Crystal record: Cd2HgZn2Se5 (Cm)

Cd2HgZn2Se5 was built from Cd2HgZn2S5 (Cm; itself made from CdS by substitution) by replacing S by Se.

How was it computed?
VASP relaxed the cell in PBE, with PBE PAW potentials (Zn, Se, Cd, Hg), a 450 eV cutoff, Gaussian smearing of 0.02 eV. That geometry also served for the hybrid HSE06@PBE (GPAW). A copy was also relaxed with the machine-learned potential PET-OMAD-S.

Computing times, on virtual CPUs of a shared server
Method | k-points | One run
PBE (VASP) | 7×7×7 | not given
HSE06@PBE (GPAW) | 4×4×4 | 23 min on 8 CPUs
PET-OMAD-S | n/a | 1.8 s on 1 CPU
One run is the wall time to compute the 10-atom cell from scratch, at fixed geometry with those k-points, plus any analysis of its bands, orbitals and charges, which differs between methods.

Spin-orbit coupling is left out of the properties listed below, though the crystal holds Hg.

Where are the atoms?
data_Cd2HgZn2Se5
_symmetry_space_group_name_H-M 'Cm'
_symmetry_Int_Tables_number 8
_cell_length_a 14.093
_cell_length_b 4.244
_cell_length_c 10.456
_cell_angle_alpha 90
_cell_angle_beta 119.06
_cell_angle_gamma 90
loop_
_atom_site_label
_atom_site_fract_x
_atom_site_fract_y
_atom_site_fract_z
Se1 0.3986 0 0.8647
Se2 0.6158 0 0.6693
Se3 0.8079 0 0.4513
Se4 0.9961 0 0.2339
Se5 0.1817 0 0.0279
Zn1 0.9937 0 0.9951
Zn2 0.2038 0 0.8046
Cd1 0.4089 0 0.6147
Cd2 0.7916 0 0.186
Hg1 0.6018 0 0.4025

What is known of its stability?
At 0 K, PET-OMAD-S finds no imaginary vibration in a supercell of 80 atoms.

What does the calculation predict?
Property | Method and value
Band gap (eV) | PBE gives 0.28, HSE06@PBE gives 1.08
Formation energy (eV/atom) | PBE gives −0.559, PET-OMAD-S gives −0.524
Volume per atom (Å³) | PBE gives 27.33, PET-OMAD-S gives 25.77
Bulk modulus (GPa) | PET-OMAD-S gives 55

The PBE gap is so narrow that the bands may be crossed or inverted.